Relaxed structures: TaNb5N6

In TaNb5N6, one N atom in 12 (site 4 of 4) was replaced by O or F. All runs used one cell of 24 atoms, in which the atoms and the lattice relaxed.

O substituting for N (site 4 of 4) in TaNb5N6 (Pmm2), 1 in 12, relaxed in PBEsol (GPAW):
{"group": "Amm2", "cell": {"a": 8.578, "b": 5.859, "c": 10.142}, "sites": [["N", "2a", 0, 0, 0.6662], ["N", "4c", 0.333, 0, 0.1674], ["N", "4c", 0.3333, 0, 0.6669], ["N", "4d", 0, 0.2496, 0.4169], ["N", "8f", 0.3337, 0.2493, 0.4162], ["Nb", "4c", 0.1662, 0, 0.8333], ["Nb", "4c", 0.1678, 0, 0.3347], ["Nb", "4e", 0.5, 0.2497, 0.0838], ["Nb", "8f", 0.1684, 0.248, 0.5827], ["O", "2a", 0, 0, 0.1665], ["Ta", "2b", 0.5, 0, 0.3328], ["Ta", "2b", 0.5, 0, 0.833]]}

F substituting for N (site 4 of 4) in TaNb5N6 (Pmm2), 1 in 12, relaxed in PBEsol (GPAW):
{"group": "Amm2", "cell": {"a": 8.653, "b": 5.864, "c": 10.156}, "sites": [["F", "2a", 0, 0, 0.1662], ["N", "2a", 0, 0, 0.6653], ["N", "4c", 0.3329, 0, 0.1674], ["N", "4c", 0.3354, 0, 0.6668], ["N", "4d", 0, 0.2481, 0.4175], ["N", "8f", 0.3358, 0.249, 0.4163], ["Nb", "4c", 0.1662, 0, 0.8333], ["Nb", "4c", 0.1716, 0, 0.3377], ["Nb", "4e", 0.5, 0.249, 0.084], ["Nb", "8f", 0.1723, 0.2434, 0.5812], ["Ta", "2b", 0.5, 0, 0.3323], ["Ta", "2b", 0.5, 0, 0.8329]]}
